Magnetic moments of Mo3Co3B (Fd-3m)

The starting structure is that of Nb3Co3C (Fd-3m), with C replaced by B, and Nb replaced by Mo.

Method
VASP relaxed the atoms and the lattice in PBE, with PBE PAW potentials (B, Co, Mo_pv), a 520 eV cutoff, Gaussian smearing of 0.1 eV and 4×4×4 k-points along the computed cell's own vectors. The spins are collinear and spin–orbit coupling is left out, so no moment has an orbital part. An atom's moment is the part within a sphere round it, so the atoms' moments needn't add up to the cell's. In a test, such moments on V to Ni lay typically 0.2 to 0.4 μB from measured ordered moments. In a test, a search of spin orders like the one below ended with antiparallel spins for three in four known antiferromagnets, and with parallel ones for seven in eight ferromagnets.

Computing times, on virtual CPUs of a shared Intel Xeon server
Method | k-points | Work | Runs | Total CPU time
PBE (VASP) | 4×4×4 | 1 cell of 28 atoms, relaxed | 4 | 4.5 h
A total includes any relaxation, mostly from another method's geometry, and further runs for band edges, spin states, other properties or references, whose cells and meshes can differ.

The PBE formation energy is against the pure elements, each relaxed by the same method, and has no fitted corrections. In a test on known compounds, such values lay typically 0.05 eV per atom from measured enthalpies, and over 0.18 in one case of ten. It doesn't show whether the crystal is stable against other compounds.

Results
Net spin moment of the 28-atom cell: PBE gives 10.38 μB
Formation energy: PBE gives −0.034 eV/atom
Volume: PBE gives 12.29 Å³ per atom

In PBE the state given has parallel spins, and no gap or one of under 0.1 eV. Its spins started with sizes of 2.5 μB on Co. The crystal was first relaxed from a start with parallel spins, and two other patterns of signs were then tried at that geometry. The first state is the one given. The nearest other had no atom with a moment of 0.1 μB or more, with a net moment of 0.07 μB for this cell, and lay 23 meV per atom of Co above it. An order that wasn't tried may lie lower. The relaxation kept the symmetry of the atoms and their starting spins. Any distortions of under 0.02 Å were then averaged out.

Structure
The crystal is cubic (Fd-3m). Its 28-atom cell in extended XYZ format, in Å:
28
Lattice="0 5.5622 5.5622 5.5622 0 5.5622 5.5622 5.5622 0" pbc="T T T"
B 1.391 1.391 1.391
B 1.391 4.172 4.172
B 4.172 1.391 4.172
B 4.172 4.172 1.391
Co 6.953 6.953 6.953
Co 6.953 4.172 4.172
Co 4.172 6.953 4.172
Co 4.172 4.172 6.953
Co 9.227 9.227 9.227
Co 4.679 6.446 6.446
Co 6.446 4.679 6.446
Co 6.446 6.446 4.679
Co 7.46 9.227 7.46
Co 7.46 7.46 9.227
Co 9.227 7.46 7.46
Co 4.679 4.679 4.679
Mo 5.562 2.326 5.562
Mo 0.455 2.781 2.781
Mo 5.107 2.781 2.781
Mo 2.781 5.107 2.781
Mo 2.781 2.781 0.455
Mo 2.781 2.781 5.107
Mo 5.562 5.562 2.326
Mo 2.326 5.562 5.562
Mo 8.798 5.562 5.562
Mo 5.562 5.562 8.798
Mo 2.781 0.455 2.781
Mo 5.562 8.798 5.562

Spin moments in μB, in the same order of atoms:
PBE: 0.00 0.00 0.00 0.00 0.92 0.92 0.92 0.92 0.86 0.86 0.86 0.86 0.86 0.86 0.86 0.86 −0.02 −0.02 −0.02 −0.02 −0.02 −0.02 −0.02 −0.02 −0.02 −0.02 −0.02 −0.02